Computed properties of Cs2KPb2Cl8 (P-1)

Cs2KPb2Cl8 was built from K3Pb2Cl8 (P-1) by replacing 66.7% of the K by Na in an ordered pattern, then replacing Na by Cs.

r2SCAN: meta-GGA DFT (VASP), gave the structure
PBEsol: plane-wave DFT (Quantum ESPRESSO), relaxed for itself
PET-MAD-S 1.6: machine-learned potential, relaxed for itself

Computing times, on virtual CPUs of a shared Intel Xeon server
Method | k-points | One run
r2SCAN (VASP) | 5×5×5 | not given
r2SCAN (GPAW) | 5×5×5 | 28 min on 8 CPUs
PBEsol (Quantum ESPRESSO) | 5×5×5 | not given
PET-MAD-S 1.6 | n/a | under 1 s on 1 CPU
One run is the wall time to compute the 13-atom cell from scratch, at fixed geometry with those k-points, plus any analysis of its bands, orbitals and charges, which differs between methods.

The cell's proportions changed by 28% as it relaxed. The density of states is a broadened average over interpolated bands, and can be 20% or more from the value at the Fermi level itself. A review of the runs doubts the density of states, as the average over energy may be far from the value at the Fermi level itself, and can even change the other way.

Formation energy (eV/atom): r2SCAN gives −1.629, PBEsol gives −1.465, PET-MAD-S 1.6 gives −1.669
Volume per atom (Å³): r2SCAN gives 46.86, PBEsol gives 44.78, PET-MAD-S 1.6 gives 47.26
Bulk modulus (GPa): PET-MAD-S 1.6 gives 9
Density of states within 0.4 eV of E_F (states/eV per atom): r2SCAN gives 0.27, PBEsol gives 0.30

It has no band gap in r2SCAN, and the states at the Fermi level are mainly Cl p and Pb s.

At 0 K, PET-MAD-S 1.6 finds it unstable, with imaginary vibration in a supercell of 26 atoms (down to 142i cm⁻¹).

The crystal is triclinic, P-1 (No. 2), with a = 8.712 Å, b = 9.281 Å, c = 9.829 Å, α = 91.7°, β = 116.3°, γ = 116.9°. Its sites are Cl 2i (0.999, 0.289, 0.184), 2i (0.416, 0.685, 0.182), 2i (0.054, 0.311, 0.825), 2i (0.452, 0.272, 0.184); K 1a (0, 0, 0); Cs 1d (1/2, 0, 0), 1h (1/2, 1/2, 1/2); Pb 1c (0, 1/2, 0), 1e (1/2, 1/2, 0).